Computed properties of Ru2Mn (P-3m1)

Ru2Mn was derived from Fe2Co (P-3m1) by replacing Co by Mn, then replacing Fe by Ru.

The geometry is from PBEsol (VASP, 500 eV cutoff) under symmetry constraints. Single-point runs followed with the hybrid HSE06 (our DFT code).

Computing times, on virtual CPUs of a shared AMD EPYC server
Method | k-points | One run
PBEsol (VASP) | 10×10×15 | not given
TM (VASP) | 10×10×15 | not given
HSE06 (our DFT code) | 8×8×12 | 48 s on 4 CPUs
HISS (our DFT code) | 8×8×12 | 54 s on 4 CPUs
RPA@PBEsol (VASP) | n/a | not given
PBEsol+DMFT (w2dynamics) | 22×16×16 | not given
One run is the wall time to compute the 3-atom cell from scratch, at fixed geometry with those k-points, plus any analysis of its bands, orbitals and charges, which differs between methods. The RPA's time for a cell covers about twenty starts of its program, on the primitive cell and several k-meshes, which count as one run. DMFT's k-points and times are for primitive cells, which can have fewer atoms, and one run covers its bands and all the iterations of its loop.

A machine-learned potential finds that this structure, once disturbed, distorts and gains at least 166 meV per atom. The formation energy's elemental references include antiferromagnetic fcc Mn. The anisotropy is the energy with the spins across an axis, as a mean over such directions, less that with them along it. Here that axis is the crystal's main axis of symmetry. It is the spin-orbit part alone, with no dipolar or shape energy, for a perfectly ordered crystal at 0 K, from the magnetic force theorem on a finer k-mesh than the one listed (in the first method, 18×18×25). In tests on 17 metals, PBEsol gave the measured sign for 16, but came within a factor of two for only 10. HSE06 tends to make a metal's bands too wide and its moments too large, so a GGA is often nearer to measurement. Bulk Ru2Mn was computed with parallel spins. At its relaxed geometry under PBEsol, the lower of two antiparallel starts ends about 55 meV per magnetic atom lower, so the moment, gap and stability given are not the ground state's.

Trigonal, P-3m1 (No. 164), with a = 4.150 Å, c = 2.622 Å
Ru 2d (1/3, 2/3, 0.264)
Mn 1a (0, 0, 0)

Property | Method and value
Formation energy (eV/atom) | PBEsol gives 0.279
Spin moment per atom (μB) | PBEsol gives 0.87, HSE06 gives 1.18
Volume per atom (Å³) | PBEsol gives 13.04
Magnetocrystalline anisotropy (positive for an easy axis), in meV/atom | PBEsol gives 0.061

It has no band gap in PBEsol, and the states at the Fermi level are mainly Ru d and Mn d. It has none in HSE06 or HISS either. In GPAW, PBEsol gives a magnetocrystalline anisotropy (positive for an easy axis) of 0.038 meV/atom. r2SCAN in our DFT code has no result, as its electronic state failed the program's own checks. Dynamical mean-field theory (PBEsol+DMFT in w2dynamics; U = 6 eV and J = 0.76 eV on Mn d; U = 4.7 eV and J = 0.62 eV on Ru d) describes the paramagnet at 600 K. Such results depend on U and J. The paramagnet is a bad metal, in which d electrons of Mn scatter too strongly to form quasiparticles, so it has no mass enhancement. It has unscreened d moments of up to 2.9 μB.

At 0 K, PBEsol finds it unstable in this magnetic order. In PBEsol it is unstable against its elements. The RPA's numerical error is about 5 meV per atom in a crystal with a clear gap and 15 in one without (40 in a magnetic metal), or at times three times that, so it doesn't resolve smaller differences. Its formation energies count from magnetic elements whose own energies can be 0.1 to 0.2 eV per atom off. In RPA@PBEsol (VASP), at the PBEsol geometry and so with some strain energy, this crystal's formation energy from the elements is 0.241 eV/atom.